Relaxed structures: VRh3

In VRh3, a fraction x of the V atoms was replaced by Hf. Every composition used one cell of 12 atoms with 3 of these sites, and the atoms and the lattice relaxed.

VRh3 (R-3m), relaxed in optPBE-vdW (VASP):
{"group": "R-3m", "cell": {"a": 5.389, "c": 6.606}, "sites": [["Rh", "9e", 0, 0.5, 0], ["V", "3a", 0, 0, 0]]}

VRh3 (R-3m), relaxed in r2SCAN+SOC (our DFT code):
{"group": "R-3m", "cell": {"a": 5.337, "c": 6.539}, "sites": [["Rh", "9e", 0, 0.5, 0], ["V", "3a", 0, 0, 0]]}

VRh3 (R-3m), relaxed in HISS (our DFT code):
{"group": "R-3m", "cell": {"a": 5.288, "c": 6.473}, "sites": [["Rh", "9e", 0, 0.5, 0], ["V", "3a", 0, 0, 0]]}

HfV2Rh9 (P-3m1), relaxed in PBEsol (our DFT code):
{"group": "P-3m1", "cell": {"a": 5.381, "c": 6.581}, "sites": [["Hf", "1a", 0, 0, 0], ["Rh", "3e", 0, 0.5, 0], ["Rh", "6i", 0.17, 0.3401, 0.3408], ["V", "2d", "1/3", "2/3", 0.6698]]}

HfV2Rh9 (P-3m1), relaxed in optPBE-vdW (VASP):
{"group": "P-3m1", "cell": {"a": 5.461, "c": 6.68}, "sites": [["Hf", "1a", 0, 0, 0], ["Rh", "3e", 0, 0.5, 0], ["Rh", "6i", 0.17, 0.3399, 0.3407], ["V", "2d", "1/3", "2/3", 0.6701]]}

HfV2Rh9 (P-3m1), relaxed in r2SCAN+SOC (our DFT code):
{"group": "P-3m1", "cell": {"a": 5.409, "c": 6.615}, "sites": [["Hf", "1a", 0, 0, 0], ["Rh", "3e", 0, 0.5, 0], ["Rh", "6i", 0.1701, 0.3402, 0.3409], ["V", "2d", "1/3", "2/3", 0.6704]]}

HfV2Rh9 (P-3m1), relaxed in HISS (our DFT code):
{"group": "P-3m1", "cell": {"a": 5.367, "c": 6.56}, "sites": [["Hf", "1a", 0, 0, 0], ["Rh", "3e", 0, 0.5, 0], ["Rh", "6i", 0.1703, 0.3406, 0.3413], ["V", "2d", "1/3", "2/3", 0.6691]]}

HfV2Rh9 (P-3m1), relaxed in HSE06 (our DFT code):
{"group": "P-3m1", "cell": {"a": 5.384, "c": 6.581}, "sites": [["Hf", "1a", 0, 0, 0], ["Rh", "3e", 0, 0.5, 0], ["Rh", "6i", 0.1703, 0.3407, 0.3414], ["V", "2d", "1/3", "2/3", 0.6695]]}

Hf2VRh9 (P-3m1), relaxed in PBEsol (our DFT code):
{"group": "P-3m1", "cell": {"a": 5.448, "c": 6.662}, "sites": [["Hf", "2d", "1/3", "2/3", 0.1607], ["Rh", "3f", 0, 0.5, 0.5], ["Rh", "6i", 0.1632, 0.3264, 0.8244], ["V", "1b", 0, 0, 0.5]]}

Hf2VRh9 (P-3m1), relaxed in r2SCAN+SOC (our DFT code):
{"group": "P-3m1", "cell": {"a": 5.476, "c": 6.698}, "sites": [["Hf", "2d", "1/3", "2/3", 0.1604], ["Rh", "3f", 0, 0.5, 0.5], ["Rh", "6i", 0.1632, 0.3263, 0.8244], ["V", "1b", 0, 0, 0.5]]}

Hf2VRh9 (P-3m1), relaxed in HISS (our DFT code):
{"group": "P-3m1", "cell": {"a": 5.439, "c": 6.653}, "sites": [["Hf", "2d", "1/3", "2/3", 0.161], ["Rh", "3f", 0, 0.5, 0.5], ["Rh", "6i", 0.1631, 0.3262, 0.8243], ["V", "1b", 0, 0, 0.5]]}

HfRh3 (R-3m), relaxed in r2SCAN (our DFT code):
{"group": "R-3m", "cell": {"a": 5.538, "c": 6.781}, "sites": [["Hf", "3a", 0, 0, 0], ["Rh", "9e", 0, 0.5, 0]]}

HfRh3 (R-3m), relaxed in PBEsol (our DFT code):
{"group": "R-3m", "cell": {"a": 5.509, "c": 6.744}, "sites": [["Hf", "3a", 0, 0, 0], ["Rh", "9e", 0, 0.5, 0]]}

HfRh3 (R-3m), relaxed in optPBE-vdW (VASP):
{"group": "R-3m", "cell": {"a": 5.588, "c": 6.842}, "sites": [["Hf", "3a", 0, 0, 0], ["Rh", "9e", 0, 0.5, 0]]}

HfRh3 (R-3m), relaxed in r2SCAN+SOC (our DFT code):
{"group": "R-3m", "cell": {"a": 5.537, "c": 6.78}, "sites": [["Hf", "3a", 0, 0, 0], ["Rh", "9e", 0, 0.5, 0]]}

HfRh3 (started in R-3m), relaxed in HISS (our DFT code):
{"group": "Pm-3m", "cell": {"a": 3.894}, "sites": [["Hf", "1a", 0, 0, 0], ["Rh", "3c", 0, 0.5, 0.5]]}
